Relaxed structures: HfClI3

In HfClI3, every Hf atom was replaced by Mo or Sn. Each began in the structure of HfClI3, and the atoms and the lattice relaxed within its symmetry.

HfClI3 (P63mc), relaxed in HSE06+D3 (VASP):
{"group": "P6_3mc", "cell": {"a": 8.952, "c": 7.102}, "sites": [["Cl", "2b", "1/3", "2/3", 0.1767], ["Hf", "2b", "1/3", "2/3", 0.4986], ["I", "6c", 0.1723, 0.3446, 0.626]]}

HfClI3 (P63mc), relaxed in rev-vdW-DF2 (VASP):
{"group": "P6_3mc", "cell": {"a": 8.566, "c": 6.839}, "sites": [["Cl", "2b", "1/3", "2/3", 0.1588], ["Hf", "2b", "1/3", "2/3", 0.496], ["I", "6c", 0.165, 0.3301, 0.6329]]}

HfClI3 (P63mc), relaxed in r2SCAN+D3(BJ) (VASP):
{"group": "P6_3mc", "cell": {"a": 8.623, "c": 6.921}, "sites": [["Cl", "2b", "1/3", "2/3", 0.1657], ["Hf", "2b", "1/3", "2/3", 0.4969], ["I", "6c", 0.1665, 0.333, 0.6302]]}

MoClI3 (P63mc), spin-polarized, relaxed in rev-vdW-DF2 (VASP):
{"group": "P6_3mc", "cell": {"a": 8.286, "c": 6.766}, "sites": [["Cl", "2b", "1/3", "2/3", 0.1567], ["I", "6c", 0.1678, 0.3356, 0.6362], ["Mo", "2b", "1/3", "2/3", 0.4881]]}

MoClI3 (P63mc), spin-polarized, relaxed in r2SCAN+D3(BJ) (VASP):
{"group": "P6_3mc", "cell": {"a": 8.35, "c": 6.83}, "sites": [["Cl", "2b", "1/3", "2/3", 0.1619], ["I", "6c", 0.169, 0.338, 0.634], ["Mo", "2b", "1/3", "2/3", 0.4894]]}

SnClI3 (P63mc), relaxed in HSE06+D3 (VASP):
{"group": "P6_3mc", "cell": {"a": 8.983, "c": 7.112}, "sites": [["Cl", "2b", "1/3", "2/3", 0.1761], ["I", "6c", 0.1718, 0.3437, 0.6251], ["Sn", "2b", "1/3", "2/3", 0.5018]]}

SnClI3 (P63mc), relaxed in rev-vdW-DF2 (VASP):
{"group": "P6_3mc", "cell": {"a": 8.54, "c": 6.844}, "sites": [["Cl", "2b", "1/3", "2/3", 0.1523], ["I", "6c", 0.1628, 0.3256, 0.6351], ["Sn", "2b", "1/3", "2/3", 0.4959]]}

SnClI3 (P63mc), relaxed in r2SCAN+D3(BJ) (VASP):
{"group": "P6_3mc", "cell": {"a": 8.596, "c": 6.946}, "sites": [["Cl", "2b", "1/3", "2/3", 0.1638], ["I", "6c", 0.1649, 0.3298, 0.6303], ["Sn", "2b", "1/3", "2/3", 0.4986]]}

MoClI3 (P63mc), held on the lattice of HfClI3, spin-polarized, relaxed in HSE06+D3 (VASP):
{"group": "P6_3mc", "cell": {"a": 8.952, "c": 7.104}, "sites": [["Cl", "2b", "1/3", "2/3", 0.1789], ["I", "6c", 0.1797, 0.3593, 0.6276], ["Mo", "2b", "1/3", "2/3", 0.4918]]}

MoClI3 (P63mc), held on the lattice of HfClI3, spin-polarized, relaxed in rev-vdW-DF2 (VASP):
{"group": "P6_3mc", "cell": {"a": 8.566, "c": 6.836}, "sites": [["Cl", "2b", "1/3", "2/3", 0.163], ["I", "6c", 0.172, 0.3441, 0.6331], ["Mo", "2b", "1/3", "2/3", 0.4909]]}

MoClI3 (P63mc), held on the lattice of HfClI3, spin-polarized, relaxed in r2SCAN+D3(BJ) (VASP):
{"group": "P6_3mc", "cell": {"a": 8.623, "c": 6.921}, "sites": [["Cl", "2b", "1/3", "2/3", 0.1687], ["I", "6c", 0.1732, 0.3465, 0.631], ["Mo", "2b", "1/3", "2/3", 0.4917]]}
